Relaxed structures: NiFe2O4

In NiFe2O4, one Ni atom in 4 was replaced by Cr or Co. All runs used one cell of 28 atoms, in which the atoms and the lattice relaxed.

NiFe2O4 (Imma), spin-polarized, relaxed in r2SCAN+rVV10:
{"group": "Imma", "cell": {"a": 5.916, "b": 5.944, "c": 8.325}, "sites": [["Fe", "4b", 0, 0, 0.5], ["Fe", "4e", 0, 0.25, 0.128], ["Ni", "4d", 0.25, 0.25, 0.75], ["O", "8h", 0, 0.0113, 0.7421], ["O", "8i", 0.2343, 0.25, 0.5036]]}

Cr substituting for Ni in NiFe2O4 (Imma), 1 in 4, spin-polarized, relaxed in r2SCAN:
{"group": "P2/m", "cell": {"a": 5.953, "b": 5.929, "c": 8.363, "beta": 90.23}, "sites": [["Cr", "1a", 0, 0, 0], ["Fe", "2m", 0.2491, 0, 0.3747], ["Fe", "2n", 0.2447, 0.5, 0.1227], ["Fe", "4o", 0.2547, 0.2521, 0.7457], ["Ni", "1d", 0.5, 0, 0], ["Ni", "1f", 0, 0.5, 0.5], ["Ni", "1h", 0.5, 0.5, 0.5], ["O", "2m", 0.0127, 0, 0.7615], ["O", "2m", 0.488, 0, 0.7548], ["O", "2n", 0.0157, 0.5, 0.7461], ["O", "2n", 0.4901, 0.5, 0.7489], ["O", "4o", 0.2422, 0.2337, 0.9927], ["O", "4o", 0.2497, 0.2607, 0.5069]]}

Cr substituting for Ni in NiFe2O4 (Imma), 1 in 4, spin-polarized, relaxed in PBEsol (doubtful):
{"group": "P2/m", "cell": {"a": 5.757, "b": 5.662, "c": 8.199, "beta": 90.24}, "sites": [["Cr", "1a", 0, 0, 0], ["Fe", "2m", 0.2541, 0, 0.6165], ["Fe", "2n", 0.2492, 0.5, 0.8782], ["Fe", "4o", 0.2495, 0.251, 0.2501], ["Ni", "1d", 0.5, 0, 0], ["Ni", "1f", 0, 0.5, 0.5], ["Ni", "1h", 0.5, 0.5, 0.5], ["O", "2m", 0.0206, 0, 0.2417], ["O", "2m", 0.4746, 0, 0.2457], ["O", "2n", 0.022, 0.5, 0.2565], ["O", "2n", 0.4765, 0.5, 0.2553], ["O", "4o", 0.2492, 0.2353, 0.0164], ["O", "4o", 0.2499, 0.2634, 0.4822]]}

Cr substituting for Ni in NiFe2O4 (Imma), 1 in 4, spin-polarized, relaxed in r2SCAN+rVV10:
{"group": "P2/m", "cell": {"a": 5.939, "b": 5.911, "c": 8.342, "beta": 90.23}, "sites": [["Cr", "1a", 0, 0, 0], ["Fe", "2m", 0.2489, 0, 0.3746], ["Fe", "2n", 0.2448, 0.5, 0.123], ["Fe", "4o", 0.2548, 0.252, 0.7457], ["Ni", "1d", 0.5, 0, 0], ["Ni", "1f", 0, 0.5, 0.5], ["Ni", "1h", 0.5, 0.5, 0.5], ["O", "2m", 0.0128, 0, 0.7615], ["O", "2m", 0.4884, 0, 0.7551], ["O", "2n", 0.0155, 0.5, 0.7459], ["O", "2n", 0.4905, 0.5, 0.7487], ["O", "4o", 0.2424, 0.2337, 0.9927], ["O", "4o", 0.2497, 0.2608, 0.5067]]}

Co substituting for Ni in NiFe2O4 (Imma), 1 in 4, spin-polarized, relaxed in r2SCAN:
{"group": "P2/m", "cell": {"a": 5.945, "b": 5.901, "c": 8.3, "beta": 90.06}, "sites": [["Co", "1a", 0, 0, 0], ["Fe", "2m", 0.2492, 0, 0.3718], ["Fe", "2n", 0.2423, 0.5, 0.1214], ["Fe", "4o", 0.2519, 0.2507, 0.7479], ["Ni", "1d", 0.5, 0, 0], ["Ni", "1f", 0, 0.5, 0.5], ["Ni", "1h", 0.5, 0.5, 0.5], ["O", "2m", 0.0094, 0, 0.7686], ["O", "2m", 0.4854, 0, 0.7553], ["O", "2n", 0.0154, 0.5, 0.746], ["O", "2n", 0.488, 0.5, 0.7535], ["O", "4o", 0.234, 0.2265, 0.9951], ["O", "4o", 0.2493, 0.2599, 0.5068]]}

Co substituting for Ni in NiFe2O4 (Imma), 1 in 4, spin-polarized, relaxed in PBEsol (doubtful):
{"group": "P2/m", "cell": {"a": 5.737, "b": 5.635, "c": 8.166, "beta": 90.0}, "sites": [["Co", "1a", 0, 0, 0], ["Fe", "2m", 0.2524, 0, 0.6188], ["Fe", "2n", 0.2461, 0.5, 0.8805], ["Fe", "4o", 0.2494, 0.2487, 0.2491], ["Ni", "1d", 0.5, 0, 0], ["Ni", "1f", 0, 0.5, 0.5], ["Ni", "1h", 0.5, 0.5, 0.5], ["O", "2m", 0.0194, 0, 0.2355], ["O", "2m", 0.4764, 0, 0.2445], ["O", "2n", 0.0231, 0.5, 0.256], ["O", "2n", 0.4759, 0.5, 0.2531], ["O", "4o", 0.2415, 0.2302, 0.0156], ["O", "4o", 0.2503, 0.2627, 0.4823]]}

Co substituting for Ni in NiFe2O4 (Imma), 1 in 4, spin-polarized, relaxed in r2SCAN+rVV10:
{"group": "P2/m", "cell": {"a": 5.932, "b": 5.885, "c": 8.276, "beta": 90.05}, "sites": [["Co", "1a", 0, 0, 0], ["Fe", "2m", 0.249, 0, 0.3716], ["Fe", "2n", 0.2426, 0.5, 0.1216], ["Fe", "4o", 0.2519, 0.2507, 0.7478], ["Ni", "1d", 0.5, 0, 0], ["Ni", "1f", 0, 0.5, 0.5], ["Ni", "1h", 0.5, 0.5, 0.5], ["O", "2m", 0.0094, 0, 0.7686], ["O", "2m", 0.4856, 0, 0.7554], ["O", "2n", 0.0153, 0.5, 0.746], ["O", "2n", 0.4881, 0.5, 0.7533], ["O", "4o", 0.2341, 0.2264, 0.9953], ["O", "4o", 0.2493, 0.2601, 0.5065]]}
